Relaxed structures: Ni5AgIn9

In Ni5AgIn9, every Ag atom was replaced by Cu, Pd, Au or Bi. Each began in the structure of Ni5AgIn9, and the atoms and the lattice relaxed within its symmetry.

Ni5AgIn9 (P31m), relaxed in r2SCAN+rVV10:
{"group": "P31m", "cell": {"a": 7.63, "c": 5.365}, "sites": [["Ag", "1a", 0, 0, 0.8484], ["In", "1a", 0, 0, 0.3514], ["In", "2b", "1/3", "2/3", 0.3493], ["In", "3c", 0, 0.3438, 0.0152], ["In", "3c", 0, 0.652, 0.6418], ["Ni", "2b", "1/3", "2/3", 0.8548], ["Ni", "3c", 0, 0.6726, 0.1404]]}

Ni5AgIn9 (P31m), relaxed in HSE12s:
{"group": "P31m", "cell": {"a": 7.645, "c": 5.407}, "sites": [["Ag", "1a", 0, 0, 0.8512], ["In", "1a", 0, 0, 0.3536], ["In", "2b", "1/3", "2/3", 0.3464], ["In", "3c", 0, 0.3462, 0.0154], ["In", "3c", 0, 0.6511, 0.6425], ["Ni", "2b", "1/3", "2/3", 0.8508], ["Ni", "3c", 0, 0.6748, 0.1424]]}

Ni5CuIn9 (P31m), relaxed in PBEsol:
{"group": "P31m", "cell": {"a": 7.568, "c": 5.294}, "sites": [["Cu", "1a", 0, 0, 0.8617], ["In", "1a", 0, 0, 0.359], ["In", "2b", "1/3", "2/3", 0.3511], ["In", "3c", 0, 0.3385, 0.0058], ["In", "3c", 0, 0.661, 0.6436], ["Ni", "2b", "1/3", "2/3", 0.8558], ["Ni", "3c", 0, 0.6732, 0.1392]]}

Ni5CuIn9 (P31m), relaxed in r2SCAN+rVV10:
{"group": "P31m", "cell": {"a": 7.572, "c": 5.299}, "sites": [["Cu", "1a", 0, 0, 0.8607], ["In", "1a", 0, 0, 0.358], ["In", "2b", "1/3", "2/3", 0.3506], ["In", "3c", 0, 0.3384, 0.0058], ["In", "3c", 0, 0.661, 0.6442], ["Ni", "2b", "1/3", "2/3", 0.8549], ["Ni", "3c", 0, 0.6729, 0.1401]]}

Ni5CuIn9 (P31m), relaxed in HSE06:
{"group": "P31m", "cell": {"a": 7.608, "c": 5.338}, "sites": [["Cu", "1a", 0, 0, 0.8617], ["In", "1a", 0, 0, 0.3584], ["In", "2b", "1/3", "2/3", 0.349], ["In", "3c", 0, 0.3398, 0.0069], ["In", "3c", 0, 0.6601, 0.6445], ["Ni", "2b", "1/3", "2/3", 0.8537], ["Ni", "3c", 0, 0.6742, 0.1401]]}

Ni5CuIn9 (P31m), relaxed in HSE12s:
{"group": "P31m", "cell": {"a": 7.59, "c": 5.34}, "sites": [["Cu", "1a", 0, 0, 0.8612], ["In", "1a", 0, 0, 0.3583], ["In", "2b", "1/3", "2/3", 0.3477], ["In", "3c", 0, 0.3406, 0.0071], ["In", "3c", 0, 0.6597, 0.6453], ["Ni", "2b", "1/3", "2/3", 0.8514], ["Ni", "3c", 0, 0.675, 0.1418]]}

Ni5PdIn9 (P31m), relaxed in PBEsol:
{"group": "P31m", "cell": {"a": 7.59, "c": 5.331}, "sites": [["In", "1a", 0, 0, 0.3518], ["In", "2b", "1/3", "2/3", 0.3531], ["In", "3c", 0, 0.3389, 0.0068], ["In", "3c", 0, 0.6596, 0.6433], ["Ni", "2b", "1/3", "2/3", 0.8585], ["Ni", "3c", 0, 0.6671, 0.1409], ["Pd", "1a", 0, 0, 0.8518]]}

Ni5PdIn9 (P31m), relaxed in r2SCAN+rVV10:
{"group": "P31m", "cell": {"a": 7.594, "c": 5.338}, "sites": [["In", "1a", 0, 0, 0.3509], ["In", "2b", "1/3", "2/3", 0.3527], ["In", "3c", 0, 0.3387, 0.0069], ["In", "3c", 0, 0.6594, 0.6438], ["Ni", "2b", "1/3", "2/3", 0.858], ["Ni", "3c", 0, 0.6668, 0.1418], ["Pd", "1a", 0, 0, 0.8503]]}

Ni5PdIn9 (P31m), relaxed in HSE06:
{"group": "P31m", "cell": {"a": 7.626, "c": 5.37}, "sites": [["In", "1a", 0, 0, 0.3512], ["In", "2b", "1/3", "2/3", 0.3512], ["In", "3c", 0, 0.3392, 0.0065], ["In", "3c", 0, 0.6594, 0.6448], ["Ni", "2b", "1/3", "2/3", 0.8567], ["Ni", "3c", 0, 0.6672, 0.1425], ["Pd", "1a", 0, 0, 0.8516]]}

Ni5PdIn9 (P31m), relaxed in HSE12s:
{"group": "P31m", "cell": {"a": 7.615, "c": 5.36}, "sites": [["In", "1a", 0, 0, 0.3499], ["In", "2b", "1/3", "2/3", 0.3494], ["In", "3c", 0, 0.3396, 0.0065], ["In", "3c", 0, 0.6591, 0.6464], ["Ni", "2b", "1/3", "2/3", 0.8542], ["Ni", "3c", 0, 0.6677, 0.1447], ["Pd", "1a", 0, 0, 0.8502]]}

Ni5AuIn9 (P31m), relaxed in PBEsol:
{"group": "P31m", "cell": {"a": 7.629, "c": 5.366}, "sites": [["Au", "1a", 0, 0, 0.8425], ["In", "1a", 0, 0, 0.3477], ["In", "2b", "1/3", "2/3", 0.3503], ["In", "3c", 0, 0.344, 0.0143], ["In", "3c", 0, 0.6509, 0.6424], ["Ni", "2b", "1/3", "2/3", 0.8567], ["Ni", "3c", 0, 0.6721, 0.142]]}

Ni5AuIn9 (P31m), relaxed in r2SCAN+rVV10:
{"group": "P31m", "cell": {"a": 7.633, "c": 5.371}, "sites": [["Au", "1a", 0, 0, 0.8401], ["In", "1a", 0, 0, 0.3459], ["In", "2b", "1/3", "2/3", 0.3499], ["In", "3c", 0, 0.3436, 0.0144], ["In", "3c", 0, 0.6507, 0.6431], ["Ni", "2b", "1/3", "2/3", 0.856], ["Ni", "3c", 0, 0.6716, 0.1433]]}

Ni5AuIn9 (P31m), relaxed in HSE06:
{"group": "P31m", "cell": {"a": 7.665, "c": 5.403}, "sites": [["Au", "1a", 0, 0, 0.8455], ["In", "1a", 0, 0, 0.3498], ["In", "2b", "1/3", "2/3", 0.3481], ["In", "3c", 0, 0.3452, 0.0136], ["In", "3c", 0, 0.651, 0.6433], ["Ni", "2b", "1/3", "2/3", 0.854], ["Ni", "3c", 0, 0.6731, 0.1433]]}

Ni5AuIn9 (P31m), relaxed in HSE12s:
{"group": "P31m", "cell": {"a": 7.645, "c": 5.406}, "sites": [["Au", "1a", 0, 0, 0.8458], ["In", "1a", 0, 0, 0.3503], ["In", "2b", "1/3", "2/3", 0.3468], ["In", "3c", 0, 0.346, 0.0134], ["In", "3c", 0, 0.6507, 0.6439], ["Ni", "2b", "1/3", "2/3", 0.8516], ["Ni", "3c", 0, 0.6739, 0.1451]]}

Ni5BiIn9 (P31m), relaxed in PBEsol:
{"group": "P31m", "cell": {"a": 7.661, "c": 5.762}, "sites": [["Bi", "1a", 0, 0, 0.7146], ["In", "1a", 0, 0, 0.2412], ["In", "2b", "1/3", "2/3", 0.3512], ["In", "3c", 0, 0.3358, 0.0327], ["In", "3c", 0, 0.6107, 0.6585], ["Ni", "2b", "1/3", "2/3", 0.8861], ["Ni", "3c", 0, 0.6535, 0.1654]]}

Ni5BiIn9 (P31m), relaxed in r2SCAN+rVV10:
{"group": "P31m", "cell": {"a": 7.675, "c": 5.76}, "sites": [["Bi", "1a", 0, 0, 0.7059], ["In", "1a", 0, 0, 0.2328], ["In", "2b", "1/3", "2/3", 0.3528], ["In", "3c", 0, 0.3366, 0.0335], ["In", "3c", 0, 0.6116, 0.6602], ["Ni", "2b", "1/3", "2/3", 0.8853], ["Ni", "3c", 0, 0.653, 0.1681]]}

Ni5BiIn9 (P31m), relaxed in HSE06:
{"group": "P31m", "cell": {"a": 7.696, "c": 5.821}, "sites": [["Bi", "1a", 0, 0, 0.7156], ["In", "1a", 0, 0, 0.2435], ["In", "2b", "1/3", "2/3", 0.3467], ["In", "3c", 0, 0.3379, 0.0338], ["In", "3c", 0, 0.61, 0.6581], ["Ni", "2b", "1/3", "2/3", 0.8806], ["Ni", "3c", 0, 0.6545, 0.1703]]}

Ni5BiIn9 (P31m), relaxed in HSE12s:
{"group": "P31m", "cell": {"a": 7.671, "c": 5.843}, "sites": [["Bi", "1a", 0, 0, 0.7172], ["In", "1a", 0, 0, 0.2451], ["In", "2b", "1/3", "2/3", 0.3439], ["In", "3c", 0, 0.3392, 0.0336], ["In", "3c", 0, 0.6089, 0.6572], ["Ni", "2b", "1/3", "2/3", 0.8769], ["Ni", "3c", 0, 0.6556, 0.1745]]}
